Relaxed structures: HfSnTe4

In HfSnTe4, every Hf atom was replaced by Ti or Ge. Each began in the structure of HfSnTe4, and the atoms and the lattice relaxed within its symmetry.

HfSnTe4 (Cmc21), relaxed in rev-vdW-DF2 (VASP):
{"group": "Cmc2_1", "cell": {"a": 4.051, "b": 16.239, "c": 11.448}, "sites": [["Hf", "4a", 0, 0.1479, 0.0007], ["Sn", "4a", 0, 0.2763, 0.8135], ["Te", "4a", 0, 0.1061, 0.2606], ["Te", "4a", 0, 0.2269, 0.568], ["Te", "4a", 0, 0.3996, 0.3169], ["Te", "4a", 0, 0.485, 0.5274]]}

TiSnTe4 (Cmc21), relaxed in rev-vdW-DF2 (VASP):
{"group": "Cmc2_1", "cell": {"a": 3.965, "b": 16.055, "c": 11.286}, "sites": [["Sn", "4a", 0, 0.2755, 0.8194], ["Te", "4a", 0, 0.105, 0.2579], ["Te", "4a", 0, 0.2295, 0.5678], ["Te", "4a", 0, 0.397, 0.3155], ["Te", "4a", 0, 0.4807, 0.5281], ["Ti", "4a", 0, 0.1485, 0.9984]]}

GeSnTe4 (Cmc21), relaxed in r2SCAN+rVV10 (VASP):
{"group": "Cmc2_1", "cell": {"a": 4.169, "b": 15.351, "c": 11.838}, "sites": [["Ge", "4a", 0, 0.2012, 0.0391], ["Sn", "4a", 0, 0.1954, 0.7911], ["Te", "4a", 0, 0.1656, 0.2647], ["Te", "4a", 0, 0.1686, 0.5501], ["Te", "4a", 0, 0.4372, 0.5354], ["Te", "4a", 0, 0.4481, 0.3068]]}

TiSnTe4 (Cmc21), held on the lattice of HfSnTe4, relaxed in r2SCAN+rVV10 (VASP):
{"group": "Cmc2_1", "cell": {"a": 4.066, "b": 16.403, "c": 11.443}, "sites": [["Sn", "4a", 0, 0.2733, 0.8139], ["Te", "4a", 0, 0.1121, 0.2586], ["Te", "4a", 0, 0.2301, 0.5673], ["Te", "4a", 0, 0.3957, 0.3198], ["Te", "4a", 0, 0.4725, 0.5293], ["Ti", "4a", 0, 0.1526, 0.9982]]}

TiSnTe4 (Cmc21), held on the lattice of HfSnTe4, relaxed in rev-vdW-DF2 (VASP):
{"group": "Cmc2_1", "cell": {"a": 4.058, "b": 16.207, "c": 11.441}, "sites": [["Sn", "4a", 0, 0.2742, 0.8163], ["Te", "4a", 0, 0.1083, 0.2568], ["Te", "4a", 0, 0.2303, 0.5665], ["Te", "4a", 0, 0.3965, 0.3187], ["Te", "4a", 0, 0.4765, 0.5302], ["Ti", "4a", 0, 0.1503, 0.9986]]}
